Relaxed structures: NiCu5Al2

In NiCu5Al2, one Al atom in 8 was replaced by Zn or Hg. All runs used one cell of 32 atoms, in which the atoms and the lattice relaxed.

NiCu5Al2 (Fddd), relaxed in r2SCAN:
{"group": "Fddd", "origin": 2, "cell": {"a": 7.112, "b": 7.114, "c": 14.985}, "sites": [["Al", "16g", 0.125, 0.125, 0.3755], ["Cu", "8b", 0.125, 0.125, 0.625], ["Cu", "32h", 0.1242, 0.3742, 0.25], ["Ni", "8a", 0.125, 0.125, 0.125]]}

NiCu5Al2 (Fddd), relaxed in PBEsol:
{"group": "Fddd", "origin": 2, "cell": {"a": 7.101, "b": 7.103, "c": 14.92}, "sites": [["Al", "16g", 0.125, 0.125, 0.3745], ["Cu", "8a", 0.125, 0.125, 0.125], ["Cu", "32h", 0.1243, 0.3742, 0.75], ["Ni", "8b", 0.125, 0.125, 0.625]]}

Zn substituting for Al in NiCu5Al2 (Fddd), 1 in 8, relaxed in r2SCAN:
32
Lattice="5.0399 -5.0465 0 5.0425 5.049 0 -2.5199 2.5232 7.4439" pbc="T T T"
Ni 2.52 -2.523 0.002
Al 5.039 -2.523 0.007
Cu 5.041 0.001 0.001
Ni 2.521 2.525 0
Al 5.044 2.526 0.007
Cu 1.271 -1.261 1.863
Cu 3.77 -1.261 1.863
Cu 6.307 -1.261 1.858
Cu 1.266 1.264 1.859
Cu 3.776 1.264 1.858
Cu 6.313 1.263 1.863
Cu 8.811 1.263 1.863
Cu 3.776 3.785 1.859
Zn 2.52 -2.523 3.729
Cu 5.037 -2.523 3.722
Al 0 0 3.713
Ni 2.52 0.029 3.722
Al 5.041 0.001 3.715
Al 2.521 2.525 3.73
Cu 5.046 2.525 3.722
Ni 2.522 5.02 3.722
Cu 1.263 -1.253 5.58
Cu 3.777 -1.253 5.581
Cu 1.258 1.255 5.585
Cu 3.784 1.256 5.587
Cu 6.305 1.255 5.581
Cu 1.259 3.793 5.587
Cu 3.785 3.794 5.585
Cu 3.779 6.302 5.58
Cu 2.52 -2.523 7.441
Al -0.001 2.523 7.437
Al 5.044 2.526 7.437

Zn substituting for Al in NiCu5Al2 (Fddd), 1 in 8, relaxed in PBEsol:
32
Lattice="5.0313 -5.0378 0 5.0299 5.0364 0 -2.5156 2.5189 7.4161" pbc="T T T"
Ni 2.516 -2.519 0
Al 5.029 -2.52 0.007
Cu 0 0 0
Cu 5.031 -0.001 0.002
Al 5.032 2.519 0.007
Cu 1.269 -1.26 1.857
Cu 3.762 -1.26 1.857
Cu 6.294 -1.261 1.851
Cu 1.263 1.26 1.852
Cu 3.768 1.26 1.851
Cu 6.299 1.259 1.857
Cu 8.792 1.258 1.857
Cu 3.767 3.776 1.852
Zn 2.516 -2.519 3.715
Cu 5.026 -2.519 3.708
Al 0 0 3.7
Ni 2.515 0.026 3.708
Al 5.031 -0.001 3.701
Al 2.515 2.518 3.716
Cu 5.035 2.518 3.708
Ni 2.515 5.01 3.708
Cu 1.262 -1.252 5.558
Cu 3.769 -1.253 5.56
Cu 1.255 1.252 5.564
Cu 3.775 1.252 5.566
Cu 6.292 1.251 5.56
Cu 1.255 3.784 5.566
Cu 3.775 3.784 5.564
Cu 3.768 6.288 5.558
Al -0.002 2.517 7.409
Al 5.032 2.519 7.409
Ni -0.001 5.037 7.415

Hg substituting for Al in NiCu5Al2 (Fddd), 1 in 8, relaxed in r2SCAN:
32
Lattice="5.0787 -5.0875 0 5.0793 5.0881 0 -2.5393 2.5437 7.4803" pbc="T T T"
Ni 2.539 -2.544 0.015
Al 5.084 -2.538 0.009
Ni 2.54 2.544 0.015
Al 5.074 2.538 0.009
Cu 1.254 -1.241 1.825
Cu 3.826 -1.24 1.827
Cu 6.332 1.241 1.827
Cu 8.904 1.242 1.825
Cu 6.357 -1.277 1.859
Cu 1.279 1.277 1.857
Cu 3.801 1.277 1.859
Cu 3.8 3.811 1.857
Hg 2.539 -2.544 3.75
Al 0 0 3.73
Al 5.079 0 3.731
Ni 2.538 0.111 3.739
Cu 0.075 2.542 3.74
Cu 5.004 2.546 3.74
Ni 2.541 4.977 3.739
Al 2.54 2.544 3.75
Cu 1.27 1.269 5.624
Cu 3.809 1.269 5.622
Cu 1.27 3.819 5.622
Cu 3.809 3.819 5.624
Cu 1.244 -1.23 5.655
Cu 3.836 -1.23 5.653
Cu 6.322 1.23 5.653
Cu 3.836 6.318 5.655
Cu 2.539 -2.544 7.461
Cu 2.54 2.544 7.466
Al 5.075 2.537 7.472
Al 0.005 2.551 7.472

Hg substituting for Al in NiCu5Al2 (Fddd), 1 in 8, relaxed in PBEsol:
32
Lattice="5.0676 -5.0763 0 5.0649 5.0735 0 -2.5338 2.5381 7.4514" pbc="T T T"
Ni 2.534 -2.538 0.01
Al 5.072 -2.533 0.009
Ni 2.532 2.537 0.013
Al 5.061 2.531 0.009
Cu 1.254 -1.241 1.821
Cu 3.815 -1.241 1.822
Cu 6.318 1.238 1.822
Cu 8.879 1.239 1.821
Cu 6.341 -1.275 1.852
Cu 1.275 1.273 1.851
Cu 3.791 1.272 1.852
Cu 3.79 3.8 1.851
Hg 2.534 -2.538 3.735
Al 0 0 3.716
Al 5.066 -0.001 3.718
Ni 2.532 0.104 3.725
Cu 0.071 2.536 3.726
Al 2.532 2.537 3.736
Cu 4.994 2.538 3.726
Ni 2.533 4.969 3.725
Cu 1.244 -1.231 5.63
Cu 3.824 -1.231 5.629
Cu 6.308 1.228 5.629
Cu 1.267 1.265 5.601
Cu 3.799 1.264 5.601
Cu 1.266 3.809 5.601
Cu 3.798 3.808 5.601
Cu 3.821 6.304 5.63
Cu 2.534 -2.538 7.437
Al 0.003 2.544 7.443
Cu 2.532 2.537 7.439
Al 5.062 2.53 7.443
